Magnetic moments of SrNiAu2As (P4/nmm)

The starting structure is that of SrAu3Ge (P4/nmm), with the Au on one of its sites replaced by Ni, and Ge replaced by As.

Method
VASP relaxed the atoms and the lattice in PBE, with PBE PAW potentials (Ni_pv, As, Sr_sv, Au), a 520 eV cutoff, Gaussian smearing of 0.1 eV and 4×4×6 k-points along the computed cell's own vectors. The spins are collinear and spin–orbit coupling is left out, so no moment has an orbital part. An atom's moment is the part within a sphere round it, so the atoms' moments needn't add up to the cell's.

Computing times, on virtual CPUs of a shared Intel Xeon server
Method | k-points | Work | Runs | Total CPU time
PBE (VASP) | 4×4×6 | 1 cell of 10 atoms, relaxed | 7 | 8 h
A total includes any relaxation, mostly from another method's geometry, and further runs for band edges, spin states, other properties or references, whose cells and meshes can differ.

The atoms moved far, or the cell changed much in shape, as it relaxed. So its bonds may not be those of the starting structure. The PBE formation energy is against the pure elements, each relaxed by the same method, and has no fitted corrections. In a test on known compounds, such values lay typically 0.05 eV per atom from measured enthalpies, and over 0.18 in one case of ten. It doesn't show whether the crystal is stable against other compounds.

Results
Property | Method and value
Net spin moment of the 10-atom cell | PBE gives 0.00 μB
Formation energy | PBE gives −0.460 eV/atom
Volume | PBE gives 21.01 Å³ per atom

In PBE the state given has no atom with a moment of 0.1 μB or more, and no gap or one of under 0.1 eV. Its spins started with sizes of 1.5 μB on Ni. The crystal was first relaxed from a start with parallel spins, and two other patterns of signs were then tried at that geometry. Both ended with much the same moments as the first. An order that wasn't tried may lie lower. The relaxation kept the symmetry of the atoms and their starting spins. Any distortions of under 0.02 Å were then averaged out.

Structure
The crystal is tetragonal (P4/nmm). Its 10-atom cell in POSCAR format:
SrNiAu2As
1.0
6.7231 0 0
0 6.7231 0
0 0 4.6484
Ni As Sr Au
2 2 2 4
Direct
0.5 0 0.2588
0 0.5 0.7412
0.5 0 0.7746
0 0.5 0.2254
0.5 0.5 0
0 0 0
0.25 0.25 0.5
0.25 0.75 0.5
0.75 0.25 0.5
0.75 0.75 0.5

Spin moments in μB, in the same order of atoms:
PBE: 0.00 0.00 0.00 0.00 0.00 0.00 0.00 0.00 0.00 0.00